Relaxed structures: USiS

Films of USiS with (100) faces were cut to different thicknesses. Each has the bulk's composition, and bare surfaces. The in-plane lattice was held at the bulk's, and all atoms relaxed.

The (100) surface of USiS (P4/nmm), 3.7 Å film, spin-polarized, relaxed in PBEsol:
6
Lattice="3.7114 0 0 0 7.8313 0 0 0 14.8558" pbc="T T F"
S 0 3.943 5.634
U 1.856 5.283 6.98
Si 1.856 0.555 7.108
Si 0 7.276 7.748
U 0 2.548 7.876
S 1.856 3.888 9.222

The (100) surface of USiS (P4/nmm), 5.6 Å film, spin-polarized, relaxed in PBEsol:
9
Lattice="3.7114 0 0 0 7.8313 0 0 0 16.7116" pbc="T T F"
S 0 4.977 6.464
U 0 2.353 6.591
Si 1.856 0.113 6.696
S 1.856 2.767 8.356
U 1.856 5.46 8.356
Si 0 7.809 8.356
Si 1.856 0.113 10.015
U 0 2.353 10.12
S 0 4.977 10.248

The (100) surface of USiS (P4/nmm), 7.4 Å film, spin-polarized, relaxed in PBEsol:
12
Lattice="3.7114 0 0 0 7.8313 0 0 0 18.5674" pbc="T T F"
S 0 4.932 6.349
Si 1.856 0.117 6.718
U 0 2.328 6.672
U 1.856 5.448 8.201
Si 0 7.825 8.331
S 1.856 2.735 8.469
S 0 5.097 10.098
Si 1.856 0.006 10.236
U 0 2.383 10.367
Si 0 7.714 11.849
U 1.856 5.503 11.895
S 1.856 2.899 12.218

The (100) surface of USiS (P4/nmm), 9.3 Å film, spin-polarized, relaxed in PBEsol:
15
Lattice="3.7114 0 0 0 7.8313 0 0 0 20.4232" pbc="T T F"
S 0 4.954 6.413
U 0 2.327 6.607
Si 1.856 0.106 6.735
U 1.856 5.481 8.278
Si 0 0.004 8.374
S 1.856 2.762 8.381
U 0 2.382 10.212
S 0 5.109 10.212
Si 1.856 7.826 10.212
Si 0 0.004 12.049
S 1.856 2.762 12.042
U 1.856 5.481 12.145
Si 1.856 0.106 13.689
U 0 2.327 13.816
S 0 4.954 14.01
